Relaxed structures: AgAlS2

In AgAlS2, every Ag atom was replaced by Li, Cu or Au. Each began in the structure of AgAlS2, and the atoms and the lattice relaxed within its symmetry.

AgAlS2 (P3m1), relaxed in LDA (GPAW):
{"group": "P3m1", "cell": {"a": 3.469, "c": 6.678}, "sites": [["Ag", "1a", 0, 0, 0.0014], ["Al", "1b", "1/3", "2/3", 0.4632], ["S", "1a", 0, 0, 0.6479], ["S", "1c", "2/3", "1/3", 0.2525]]}

LiAlS2 (P3m1), relaxed in HSE06 (our DFT code):
{"group": "P3m1", "cell": {"a": 3.517, "c": 6.388}, "sites": [["Al", "1b", "1/3", "2/3", 0.4589], ["Li", "1a", 0, 0, 0.0217], ["S", "1a", 0, 0, 0.6502], ["S", "1c", "2/3", "1/3", 0.2342]]}

LiAlS2 (P3m1), relaxed in PBEsol (our DFT code):
{"group": "P3m1", "cell": {"a": 3.506, "c": 6.392}, "sites": [["Al", "1b", "1/3", "2/3", 0.4586], ["Li", "1a", 0, 0, 0.0213], ["S", "1a", 0, 0, 0.6513], ["S", "1c", "2/3", "1/3", 0.2338]]}

LiAlS2 (P3m1), relaxed in r2SCAN (our DFT code):
{"group": "P3m1", "cell": {"a": 3.526, "c": 6.398}, "sites": [["Al", "1b", "1/3", "2/3", 0.459], ["Li", "1a", 0, 0, 0.0218], ["S", "1a", 0, 0, 0.6503], ["S", "1c", "2/3", "1/3", 0.2339]]}

LiAlS2 (P3m1), relaxed in LDA (GPAW):
{"group": "P3m1", "cell": {"a": 3.481, "c": 6.338}, "sites": [["Al", "1b", "1/3", "2/3", 0.4586], ["Li", "1a", 0, 0, 0.0212], ["S", "1a", 0, 0, 0.6519], ["S", "1c", "2/3", "1/3", 0.2332]]}

CuAlS2 (P3m1), relaxed in HSE06 (our DFT code):
{"group": "P3m1", "cell": {"a": 3.503, "c": 6.242}, "sites": [["Al", "1b", "1/3", "2/3", 0.4627], ["Cu", "1a", 0, 0, 0.0139], ["S", "1a", 0, 0, 0.6579], ["S", "1c", "2/3", "1/3", 0.2305]]}

CuAlS2 (P3m1), relaxed in PBEsol (our DFT code):
{"group": "P3m1", "cell": {"a": 3.491, "c": 6.106}, "sites": [["Al", "1b", "1/3", "2/3", 0.4626], ["Cu", "1a", 0, 0, 0.02], ["S", "1a", 0, 0, 0.6628], ["S", "1c", "2/3", "1/3", 0.2196]]}

CuAlS2 (P3m1), relaxed in r2SCAN (our DFT code):
{"group": "P3m1", "cell": {"a": 3.507, "c": 6.171}, "sites": [["Al", "1b", "1/3", "2/3", 0.4634], ["Cu", "1a", 0, 0, 0.0165], ["S", "1a", 0, 0, 0.6608], ["S", "1c", "2/3", "1/3", 0.2244]]}

CuAlS2 (P3m1), relaxed in LDA (GPAW):
{"group": "P3m1", "cell": {"a": 3.469, "c": 6.05}, "sites": [["Al", "1b", "1/3", "2/3", 0.4626], ["Cu", "1a", 0, 0, 0.021], ["S", "1a", 0, 0, 0.6632], ["S", "1c", "2/3", "1/3", 0.2182]]}

AuAlS2 (P3m1), unstable to distortion according to a learned potential, relaxed in LDA (GPAW):
{"group": "P3m1", "cell": {"a": 3.456, "c": 6.72}, "sites": [["Al", "1b", "1/3", "2/3", 0.4651], ["Au", "1a", 0, 0, 0.9936], ["S", "1a", 0, 0, 0.6496], ["S", "1c", "2/3", "1/3", 0.2567]]}

AuAlS2 (P3m1), held on the lattice of AgAlS2, relaxed in HSE06 (our DFT code):
{"group": "P3m1", "cell": {"a": 3.519, "c": 6.858}, "sites": [["Al", "1b", "1/3", "2/3", 0.4654], ["Au", "1a", 0, 0, 0.9878], ["S", "1a", 0, 0, 0.6473], ["S", "1c", "2/3", "1/3", 0.2644]]}

AuAlS2 (P3m1), held on the lattice of AgAlS2, relaxed in PBEsol (our DFT code):
{"group": "P3m1", "cell": {"a": 3.496, "c": 6.754}, "sites": [["Al", "1b", "1/3", "2/3", 0.4653], ["Au", "1a", 0, 0, 0.9925], ["S", "1a", 0, 0, 0.6501], ["S", "1c", "2/3", "1/3", 0.2572]]}

AuAlS2 (P3m1), held on the lattice of AgAlS2, relaxed in r2SCAN (our DFT code):
{"group": "P3m1", "cell": {"a": 3.517, "c": 6.853}, "sites": [["Al", "1b", "1/3", "2/3", 0.4658], ["Au", "1a", 0, 0, 0.9867], ["S", "1a", 0, 0, 0.6482], ["S", "1c", "2/3", "1/3", 0.2642]]}

AuAlS2 (P3m1), held on the lattice of AgAlS2, relaxed in LDA (GPAW):
{"group": "P3m1", "cell": {"a": 3.469, "c": 6.678}, "sites": [["Al", "1b", "1/3", "2/3", 0.465], ["Au", "1a", 0, 0, 0.9947], ["S", "1a", 0, 0, 0.6493], ["S", "1c", "2/3", "1/3", 0.2561]]}
